Relaxed structures: Cu4Cl3Br

In Cu4Cl3Br, one Cl atom in 12 (site 3 of 3) was replaced by S or Se. All runs used one cell of 32 atoms, in which the atoms and the lattice relaxed.

S substituting for Cl (site 3 of 3) in Cu4Cl3Br (P3m1), 1 in 12, relaxed in PBEsol (Quantum ESPRESSO):
{"group": "P3m1", "cell": {"a": 7.522, "c": 12.554}, "sites": [["Br", "1c", "2/3", "1/3", 0.2586], ["Br", "3d", 0.1682, 0.3364, 0.2537], ["Cl", "1a", 0, 0, 0.9965], ["Cl", "1c", "2/3", "1/3", 0.7449], ["Cl", "3d", 0.0048, 0.5024, 0.5053], ["Cl", "3d", 0.1664, 0.3327, 0.7539], ["Cl", "3d", 0.5017, 0.0034, 0.9937], ["Cu", "1a", 0, 0, 0.1768], ["Cu", "1a", 0, 0, 0.6782], ["Cu", "1c", "2/3", "1/3", 0.4549], ["Cu", "1c", "2/3", "1/3", 0.9255], ["Cu", "3d", 0.0084, 0.5042, 0.6875], ["Cu", "3d", 0.1562, 0.3124, 0.4503], ["Cu", "3d", 0.1667, 0.3334, 0.9353], ["Cu", "3d", 0.502, 0.0041, 0.1727], ["S", "1a", 0, 0, 0.5073]]}

Se substituting for Cl (site 3 of 3) in Cu4Cl3Br (P3m1), 1 in 12, relaxed in PBEsol (Quantum ESPRESSO):
{"group": "P3m1", "cell": {"a": 7.549, "c": 12.586}, "sites": [["Br", "1c", "2/3", "1/3", 0.2596], ["Br", "3d", 0.1691, 0.3381, 0.2508], ["Cl", "1a", 0, 0, 0.9967], ["Cl", "1c", "2/3", "1/3", 0.7442], ["Cl", "3d", 0.0036, 0.5018, 0.5065], ["Cl", "3d", 0.1676, 0.3353, 0.7557], ["Cl", "3d", 0.5023, 0.0046, 0.993], ["Cu", "1a", 0, 0, 0.1773], ["Cu", "1a", 0, 0, 0.6876], ["Cu", "1c", "2/3", "1/3", 0.4562], ["Cu", "1c", "2/3", "1/3", 0.9243], ["Cu", "3d", 0.009, 0.5045, 0.6888], ["Cu", "3d", 0.1642, 0.3284, 0.4456], ["Cu", "3d", 0.1668, 0.3335, 0.9371], ["Cu", "3d", 0.5039, 0.0077, 0.1714], ["Se", "1a", 0, 0, 0.5073]]}
